Relaxed structures: MgSn2O3

A uniaxial stress strained a sheet of MgSn2O3 along a shortest lattice vector. Positive strain is tensile. The atoms and the rest of the lattice relaxed, so that the only stress is the imposed one.

A sheet of MgSn2O3, relaxed in LDA (VASP):
12
Lattice="5.3887 0 0 -2.6944 8.0424 0 0 0 15.2974" pbc="T T F"
Sn 2.694 1.281 6.468
Sn 0 4.143 6.523
Mg 2.694 6.666 7.291
O 1.36 2.7 7.534
O 4.029 2.7 7.534
O 1.36 0 7.649
O 4.029 0 7.649
O -1.335 5.342 7.763
O 1.335 5.342 7.763
Mg 0 1.376 8.006
Sn 2.694 3.9 8.774
Sn 0 6.761 8.83

A sheet of MgSn2O3, relaxed in r2SCAN (VASP):
12
Lattice="5.4164 0 0 -2.7082 8.0761 0 0 0 15.2974" pbc="T T F"
Sn 2.708 1.276 6.45
Sn 0 4.182 6.524
Mg 2.708 6.691 7.307
O 1.367 2.714 7.507
O 4.049 2.714 7.507
O 1.37 0 7.649
O 4.046 0 7.649
O -1.341 5.362 7.79
O 1.341 5.362 7.79
Mg 0 1.386 7.991
Sn 2.708 3.895 8.774
Sn 0 6.8 8.848

A sheet of MgSn2O3, +1% uniaxial strain along a shortest lattice vector, relaxed in LDA (VASP):
12
Lattice="5.4425 0 0 -2.7213 8.043 0 0 0 15.2974" pbc="T T F"
Sn 2.721 1.278 6.473
Sn 0 4.15 6.531
Mg 2.721 6.665 7.309
O 1.372 2.699 7.53
O 4.07 2.699 7.53
O 1.371 0 7.649
O 4.072 0 7.649
O -1.349 5.344 7.768
O 1.349 5.344 7.768
Mg 0 1.378 7.988
Sn 2.721 3.893 8.767
Sn 0 6.765 8.825

A sheet of MgSn2O3, +1% uniaxial strain along a shortest lattice vector, relaxed in r2SCAN (VASP):
12
Lattice="5.4704 0 0 -2.7352 8.0776 0 0 0 15.2974" pbc="T T F"
Sn 2.735 1.274 6.456
Sn 0 4.187 6.53
Mg 2.735 6.691 7.324
O 1.38 2.713 7.506
O 4.09 2.713 7.506
O 1.382 0 7.649
O 4.089 0 7.649
O -1.355 5.364 7.792
O 1.355 5.364 7.792
Mg 0 1.387 7.974
Sn 2.735 3.89 8.767
Sn 0 6.803 8.842

A sheet of MgSn2O3, +2% uniaxial strain along a shortest lattice vector, relaxed in LDA (VASP):
12
Lattice="5.4964 0 0 -2.7482 8.0434 0 0 0 15.2974" pbc="T T F"
Sn 2.748 1.275 6.478
Sn 0 4.157 6.539
Mg 2.748 6.664 7.326
O 1.385 2.698 7.526
O 4.111 2.698 7.526
O 1.381 0 7.649
O 4.115 0 7.649
O -1.363 5.345 7.771
O 1.363 5.345 7.771
Mg 0 1.379 7.971
Sn 2.748 3.886 8.759
Sn 0 6.768 8.819

A sheet of MgSn2O3, +2% uniaxial strain along a shortest lattice vector, relaxed in r2SCAN (VASP):
12
Lattice="5.5246 0 0 -2.7623 8.0798 0 0 0 15.2974" pbc="T T F"
Sn 2.762 1.273 6.462
Sn 0 4.193 6.538
Mg 2.762 6.692 7.339
O 1.393 2.713 7.505
O 4.131 2.713 7.505
O 1.393 0 7.649
O 4.132 0 7.649
O -1.369 5.367 7.792
O 1.369 5.367 7.792
Mg 0 1.388 7.958
Sn 2.762 3.887 8.76
Sn 0 6.807 8.835

A sheet of MgSn2O3, +4% uniaxial strain along a shortest lattice vector, relaxed in LDA (VASP):
12
Lattice="5.6042 0 0 -2.8021 8.046 0 0 0 15.2974" pbc="T T F"
Sn 2.802 1.269 6.488
Sn 0 4.173 6.555
Mg 2.802 6.663 7.362
O 1.41 2.696 7.516
O 4.194 2.696 7.516
O 1.402 0 7.649
O 4.202 0 7.649
O -1.392 5.35 7.781
O 1.392 5.35 7.781
Mg 0 1.383 7.935
Sn 2.802 3.873 8.742
Sn 0 6.777 8.809

A sheet of MgSn2O3, +4% uniaxial strain along a shortest lattice vector, relaxed in r2SCAN (VASP):
12
Lattice="5.6329 0 0 -2.8165 8.0859 0 0 0 15.2974" pbc="T T F"
Sn 2.816 1.27 6.476
Sn 0 4.206 6.552
Mg 2.816 6.695 7.37
O 1.42 2.712 7.504
O 4.213 2.712 7.504
O 1.414 0 7.649
O 4.219 0 7.649
O -1.397 5.374 7.793
O 1.397 5.374 7.793
Mg 0 1.391 7.928
Sn 2.816 3.88 8.745
Sn 0 6.815 8.821

A sheet of MgSn2O3, +4% uniaxial strain along a shortest lattice vector, other dimensions held, relaxed in LDA (VASP):
12
Lattice="5.6042 0 0 -2.8021 8.0423 0 0 0 15.2974" pbc="T T F"
Sn 2.802 1.268 6.487
Sn 0 4.173 6.555
Mg 2.802 6.66 7.363
O 1.41 2.695 7.515
O 4.194 2.695 7.515
O 1.402 0 7.649
O 4.202 0 7.649
O -1.392 5.347 7.783
O 1.392 5.347 7.783
Mg 0 1.382 7.935
Sn 2.802 3.87 8.742
Sn 0 6.775 8.81

A sheet of MgSn2O3, +4% uniaxial strain along a shortest lattice vector, other dimensions held, relaxed in r2SCAN (VASP):
12
Lattice="5.6329 0 0 -2.8165 8.076 0 0 0 15.2974" pbc="T T F"
Sn 2.816 1.267 6.473
Sn 0 4.204 6.552
Mg 2.816 6.686 7.371
O 1.42 2.709 7.5
O 4.213 2.709 7.5
O 1.414 0 7.649
O 4.218 0 7.649
O -1.397 5.367 7.797
O 1.397 5.367 7.797
Mg 0 1.39 7.926
Sn 2.816 3.872 8.745
Sn 0 6.809 8.824
